Relaxed structures: MgZn3O4

In MgZn3O4, one Mg atom in 4 was replaced by Cu, Ag or Cd. All runs used one cell of 32 atoms, in which the atoms and the lattice relaxed.

Cu substituting for Mg in MgZn3O4 (P3m1), 1 in 4, spin-polarized, relaxed in PBEsol (VASP):
{"group": "P3m1", "cell": {"a": 6.487, "c": 10.398}, "sites": [["Cu", "1a", 0, 0, 0.2479], ["Mg", "3d", 0.0026, 0.5013, 0.2486], ["O", "1a", 0, 0, 0.4387], ["O", "1a", 0, 0, 0.9394], ["O", "1b", "1/3", "2/3", 0.191], ["O", "1b", "1/3", "2/3", 0.6912], ["O", "3d", 0.0005, 0.5002, 0.4389], ["O", "3d", 0.3336, 0.1668, 0.6897], ["O", "3d", 0.3364, 0.1682, 0.1912], ["O", "3d", 0.5002, 0.0005, 0.9412], ["Zn", "1a", 0, 0, 0.7492], ["Zn", "1b", "1/3", "2/3", 0.0011], ["Zn", "1b", "1/3", "2/3", 0.501], ["Zn", "3d", 0.3316, 0.1658, 0.0018], ["Zn", "3d", 0.3342, 0.1671, 0.4991], ["Zn", "3d", 0.5002, 0.0004, 0.7506]]}

Ag substituting for Mg in MgZn3O4 (P3m1), 1 in 4, spin-polarized, relaxed in PBEsol (VASP):
{"group": "P3m1", "cell": {"a": 6.503, "c": 10.534}, "sites": [["Ag", "1a", 0, 0, 0.262], ["Mg", "3d", 0.0022, 0.5011, 0.2477], ["O", "1a", 0, 0, 0.4704], ["O", "1a", 0, 0, 0.9355], ["O", "1b", "1/3", "2/3", 0.1911], ["O", "1b", "1/3", "2/3", 0.6872], ["O", "3d", 0.003, 0.5015, 0.9388], ["O", "3d", 0.3376, 0.1688, 0.6929], ["O", "3d", 0.3558, 0.1779, 0.1811], ["O", "3d", 0.5005, 0.0009, 0.437], ["Zn", "1a", 0, 0, 0.745], ["Zn", "1b", "1/3", "2/3", 0.0026], ["Zn", "1b", "1/3", "2/3", 0.4991], ["Zn", "3d", 0.0027, 0.5013, 0.7514], ["Zn", "3d", 0.3321, 0.166, 0.9964], ["Zn", "3d", 0.3414, 0.1707, 0.5046]]}

Cd substituting for Mg in MgZn3O4 (P3m1), 1 in 4, relaxed in PBEsol (VASP):
{"group": "P3m1", "cell": {"a": 6.538, "c": 10.463}, "sites": [["Cd", "1a", 0, 0, 0.2523], ["Mg", "3d", 0.0004, 0.5002, 0.2471], ["O", "1a", 0, 0, 0.4614], ["O", "1a", 0, 0, 0.9397], ["O", "1b", "1/3", "2/3", 0.1926], ["O", "1b", "1/3", "2/3", 0.6881], ["O", "3d", 0.0032, 0.5016, 0.9395], ["O", "3d", 0.3357, 0.1678, 0.6936], ["O", "3d", 0.3567, 0.1784, 0.1839], ["O", "3d", 0.5004, 0.0008, 0.4381], ["Zn", "1a", 0, 0, 0.7484], ["Zn", "1b", "1/3", "2/3", 0.0022], ["Zn", "1b", "1/3", "2/3", 0.4985], ["Zn", "3d", 0.0026, 0.5013, 0.7505], ["Zn", "3d", 0.3349, 0.1674, 0.9961], ["Zn", "3d", 0.3401, 0.1701, 0.5043]]}
